Relaxed structures: ScN

Biaxial strain was applied to ScN in the (001) plane. Positive strain is tensile. The atoms and the rest of the lattice relaxed, so that the only stress is the imposed one.

ScN (Fm-3m), -1% biaxial strain in the (001) plane, relaxed in PBE (VASP):
{"group": "I4/mmm", "cell": {"a": 3.163, "c": 4.543}, "sites": [["N", "2b", 0, 0, 0.5], ["Sc", "2a", 0, 0, 0]]}

ScN (Fm-3m), +1% biaxial strain in the (001) plane, relaxed in PBE (VASP):
{"group": "I4/mmm", "cell": {"a": 3.227, "c": 4.494}, "sites": [["N", "2b", 0, 0, 0.5], ["Sc", "2a", 0, 0, 0]]}

ScN (Fm-3m), +2% biaxial strain in the (001) plane, relaxed in PBE (VASP):
{"group": "I4/mmm", "cell": {"a": 3.259, "c": 4.471}, "sites": [["N", "2b", 0, 0, 0.5], ["Sc", "2a", 0, 0, 0]]}

ScN (Fm-3m), +2% biaxial strain in the (001) plane, other dimensions held, relaxed in PBE (VASP):
{"group": "I4/mmm", "cell": {"a": 3.259, "c": 4.518}, "sites": [["N", "2b", 0, 0, 0.5], ["Sc", "2a", 0, 0, 0]]}
